CaNiSnO4 (Pnma)

The starting structure is that of CaMgGeO4 (Pnma), with Mg replaced by Ni, and Ge replaced by Sn.

VASP relaxed the atoms and the lattice in PBE+U, with PBE PAW potentials (O, Ca_pv, Ni_pv, Sn_d), a 520 eV cutoff, Gaussian smearing of 0.05 eV, U = 6.2 eV on Ni d and 2×4×4 k-points along the computed cell's own vectors. r2SCAN was run once at that geometry, with no U, from the same starting spins. The spins are collinear and spin–orbit coupling is left out, so no moment has an orbital part. An atom's moment is the part within a sphere round it, so the atoms' moments needn't add up to the cell's. In a test, such moments on V to Ni lay typically 0.2 to 0.4 μB from measured ordered moments. In a test, a search of spin orders like the one below ended with antiparallel spins for three in four known antiferromagnets, and with parallel ones for seven in eight ferromagnets.

Computing times, on virtual CPUs of a shared server
Method | k-points | Work | Runs | Total CPU time
PBE+U (VASP) | 2×4×4 | 1 cell of 28 atoms, relaxed | 4 | 6.2 h
r2SCAN (VASP) | 2×4×4 | 1 cell of 28 atoms, fixed geometry | 1 | 2.5 h
A total includes any relaxation, mostly from another method's geometry, and further runs for band edges, spin states, other properties or references, whose cells and meshes can differ.

The atoms moved far, or the cell changed much in shape, as it relaxed. So its bonds may not be those of the starting structure. The PBE+U formation energy is against the pure elements, each relaxed by the same method but with no U on Ni. It includes the fitted corrections of Wang et al. (2021) that the Materials Project uses: −0.687 eV for each O and −2.541 eV for each Ni. In a test on known compounds, such values lay typically 0.05 eV per atom from measured enthalpies, and over 0.18 in one case of ten. It doesn't show whether the crystal is stable against other compounds.

Property | Method and value
Net spin moment of the 28-atom cell | PBE+U gives 8.00 μB, r2SCAN gives 8.00 μB
Formation energy | PBE+U gives −2.197 eV/atom
Volume | PBE+U gives 13.48 Å³ per atom

In PBE+U the state given has parallel spins, and a gap at the computed k-points. Its spins started with sizes of 3 μB on Ni. The crystal was first relaxed from a start with parallel spins, and two other patterns of signs were then tried at that geometry. The first state is the one given. The nearest other had antiparallel spins that cancel, and lay within 1 meV per atom of Ni of it, above or below. So small a difference leaves the true order open. The relaxation kept the symmetry of the atoms and their starting spins. Any distortions of under 0.02 Å were then averaged out.

The crystal is orthorhombic (Pnma). Its 28-atom cell in POSCAR format:
CaNiSnO4
1.0
11.2925 0 0
0 6.173 0
0 0 5.4136
O Ca Ni Sn
16 4 4 4
Direct
0.8892 0.5035 0.3477
0.6108 0.4965 0.8477
0.9149 0.75 0.8151
0.3892 0.9965 0.1523
0.3892 0.5035 0.1523
0.4052 0.25 0.6614
0.6108 0.0035 0.8477
0.0948 0.75 0.1614
0.4149 0.75 0.6849
0.8892 0.9965 0.3477
0.1108 0.4965 0.6523
0.5948 0.75 0.3386
0.9052 0.25 0.8386
0.1108 0.0035 0.6523
0.0851 0.25 0.1849
0.5851 0.25 0.3151
0.2584 0.25 0.3871
0.7584 0.25 0.1129
0.7416 0.75 0.6129
0.2416 0.75 0.8871
0 0.5 0
0.5 0 0.5
0.5 0.5 0.5
0 0 0
0.4886 0.25 0.9902
0.9886 0.25 0.5098
0.0114 0.75 0.4902
0.5114 0.75 0.0098

Spin moments in μB, in the same order of atoms:
PBE+U: 0.03 0.03 0.06 0.03 0.03 0.06 0.03 0.06 0.06 0.03 0.03 0.06 0.06 0.03 0.06 0.06 0.01 0.01 0.01 0.01 1.77 1.77 1.77 1.77 0.00 0.00 0.00 0.00
r2SCAN: 0.05 0.05 0.10 0.05 0.05 0.10 0.05 0.10 0.10 0.05 0.05 0.10 0.10 0.05 0.10 0.10 0.01 0.01 0.01 0.01 1.66 1.66 1.66 1.66 −0.01 −0.01 −0.01 −0.01